Relaxed structures: Sn2S3Se

Sheets with different numbers of (100) layers were taken from layered Sn2S3Se, stacked as in the bulk. Indices refer to the conventional cell of the ordered crystal (P-1). On the hexagonal axes of the simpler crystal in which S and Se aren't told apart, (100) is of the type {0001}. Each sheet stands free in vacuum, and its atoms and in-plane lattice relaxed.

Sn2S3Se (P-1), relaxed in rVV10 (our DFT code):
{"group": "P-1", "cell": {"a": 6.439, "b": 7.564, "c": 7.565, "alpha": 60.03, "beta": 89.53, "gamma": 72.45}, "sites": [["S", "2i", 0.2437, 0.0011, 0.8723], ["S", "2i", 0.2441, 0.5009, 0.8732], ["S", "2i", 0.2445, 0.0014, 0.3731], ["Se", "2i", 0.272, 0.4905, 0.3768], ["Sn", "2i", 0.0006, 0.2487, 0.002], ["Sn", "2i", 0.001, 0.7522, 0.4999]]}

A sheet of Sn2S3Se (P-1), 1 layer, relaxed in HSE06+D3 (VASP):
12
Lattice="7.3746 -0.0012 0 -3.6862 6.3873 0 0 0 16.2899" pbc="T T F"
Se 1.844 2.132 6.537
S 5.531 2.129 6.702
S 0.004 5.32 6.708
S 3.685 5.32 6.708
Sn 5.531 0.01 8.149
Sn -0.017 3.193 8.145
Sn 3.705 3.193 8.145
Sn -1.843 6.377 8.141
S 0.003 1.066 9.582
S 3.684 1.066 9.582
S -1.843 4.257 9.588
Se 1.844 4.254 9.753

A sheet of Sn2S3Se (P-1), 1 layer, relaxed in rVV10 (our DFT code):
12
Lattice="7.5353 -0.0013 0 -3.7666 6.527 0 0 0 16.2899" pbc="T T F"
Se 1.884 2.179 6.487
S 5.652 2.176 6.662
S 0.003 5.436 6.666
S 3.766 5.436 6.666
Sn 5.651 0.01 8.149
Sn -0.017 3.263 8.145
Sn 3.786 3.263 8.145
Sn -1.883 6.516 8.141
S 0.003 1.09 9.624
S 3.765 1.089 9.624
S -1.883 4.35 9.628
Se 1.885 4.347 9.803

A sheet of Sn2S3Se (P-1), 1 layer, relaxed in r2SCAN+D3(BJ) (our DFT code):
12
Lattice="7.3935 -0.0012 0 -3.6957 6.4042 0 0 0 16.2899" pbc="T T F"
Se 1.849 2.138 6.527
S 5.546 2.135 6.69
S 0.003 5.334 6.696
S 3.695 5.333 6.696
Sn 5.545 0.009 8.148
Sn -0.016 3.202 8.145
Sn 3.714 3.201 8.145
Sn -1.847 6.394 8.141
S 0.003 1.069 9.594
S 3.694 1.069 9.594
S -1.848 4.268 9.6
Se 1.849 4.265 9.763

A sheet of Sn2S3Se (P-1), 2 layers, relaxed in HSE06+D3 (VASP):
24
Lattice="7.375 -0.0015 0 -3.6867 6.3882 0 0 0 22.3376" pbc="T T F"
Se 1.852 2.128 6.411
S 5.538 2.126 6.575
S 0.009 5.319 6.582
S 3.694 5.317 6.583
Sn 5.539 0.007 8.021
Sn -0.01 3.19 8.017
Sn 3.712 3.19 8.019
Sn -1.836 6.374 8.018
S 0.01 1.064 9.455
S 3.693 1.062 9.454
S -1.835 4.254 9.46
Se 1.848 4.253 9.619
Se 3.734 3.165 12.719
S 0.042 3.164 12.878
S -1.802 6.355 12.883
S 1.89 6.355 12.884
Sn 0.043 1.044 14.32
Sn 3.73 1.022 14.316
Sn -1.783 4.229 14.321
Sn 1.87 4.227 14.319
S 1.889 2.1 15.755
S 5.573 2.098 15.756
S 0.044 5.291 15.762
Se 3.731 5.289 15.926

A sheet of Sn2S3Se (P-1), 2 layers, relaxed in rVV10 (our DFT code):
24
Lattice="7.5489 -0.0011 0 -3.7732 6.5393 0 0 0 22.3376" pbc="T T F"
Se 1.9 2.178 6.478
S 5.671 2.179 6.652
S 0.011 5.446 6.655
S 3.787 5.444 6.658
Sn 5.673 0.009 8.132
Sn -0.007 3.266 8.127
Sn 3.803 3.267 8.134
Sn -1.876 6.526 8.133
S 0.012 1.09 9.61
S 3.785 1.086 9.611
S -1.872 4.355 9.614
Se 1.89 4.357 9.78
Se 3.824 3.236 12.558
S 0.038 3.239 12.723
S -1.847 6.504 12.727
S 1.93 6.507 12.727
Sn 3.815 1.045 14.206
Sn 0.041 1.068 14.205
Sn -1.827 4.329 14.21
Sn 1.912 4.326 14.204
S 1.927 2.15 15.68
S 5.704 2.147 15.683
S 0.044 5.415 15.686
Se 3.814 5.415 15.86

A sheet of Sn2S3Se (P-1), 2 layers, relaxed in r2SCAN+D3(BJ) (our DFT code):
24
Lattice="7.3963 -0.001 0 -3.6969 6.4067 0 0 0 22.3376" pbc="T T F"
Se 1.86 2.132 6.483
S 5.555 2.132 6.645
S 0.01 5.334 6.65
S 3.709 5.332 6.653
Sn 5.557 0.006 8.1
Sn -0.008 3.198 8.096
Sn 3.725 3.199 8.101
Sn -1.839 6.392 8.1
S 0.011 1.066 9.548
S 3.707 1.063 9.548
S -1.836 4.265 9.553
Se 1.854 4.266 9.708
Se 3.746 3.174 12.63
S 0.039 3.175 12.784
S -1.808 6.374 12.789
S 1.893 6.377 12.79
Sn 0.042 1.048 14.238
Sn 3.739 1.026 14.238
Sn -1.79 4.242 14.242
Sn 1.875 4.241 14.236
S 1.891 2.108 15.685
S 5.589 2.106 15.687
S 0.044 5.307 15.692
Se 3.739 5.307 15.854
